Computed properties of HfVN2 (P-6m2)

This crystal was built from HfMoN2 (P-6m2; itself made from NbN by substitution) by replacing Mo by V.

Structure relaxed by PBEsol in the program VASP. Relaxed separately: the machine-learned potential PET-OMAD-S.

Computing times, on virtual CPUs of a shared server
Method | k-points | One run
PBEsol (VASP) | 14×14×7 | not given
r2SCAN (GPAW) | 14×14×7 | 2.3 min on 4 CPUs
PET-OMAD-S | n/a | under 1 s on 1 CPU
One run is the wall time to compute the 4-atom cell from scratch, at fixed geometry with those k-points, plus any analysis of its bands, orbitals and charges, which differs between methods.

The Fermi velocity is from interpolated bands, which at times puts it 10 to 20% too low. The density of states is a broadened average over interpolated bands, and can be 20% or more from the value at the Fermi level itself.

data_HfVN2
_symmetry_space_group_name_H-M 'P-6m2'
_symmetry_Int_Tables_number 187
_cell_length_a 2.933
_cell_length_b 2.933
_cell_length_c 5.295
_cell_angle_alpha 90
_cell_angle_beta 90
_cell_angle_gamma 120
loop_
_atom_site_label
_atom_site_fract_x
_atom_site_fract_y
_atom_site_fract_z
N1 0 0 0.2318
V1 0.3333 0.6667 0
Hf1 0.6667 0.3333 0.5

Property | PBEsol | PET-OMAD-S
Formation energy (eV/atom) | −1.458 | −1.487
Volume per atom (Å³) | 9.86 | 9.84
Bulk modulus (GPa) | 298 | 275
Density of states at E_F (states/eV per atom) | 0.43 | n/a
Shear modulus (GPa) | 157 | 142
Debye temperature from elasticity (K) | 589 | 560
Highest phonon at Γ (cm⁻¹) | 673 | 676
Mean Fermi velocity (10⁵ m/s) | 3.3 | n/a

It has no band gap in PBEsol, and the states at the Fermi level are mainly V d and Hf d.

At 0 K, PBEsol finds no imaginary vibration at the zone centre.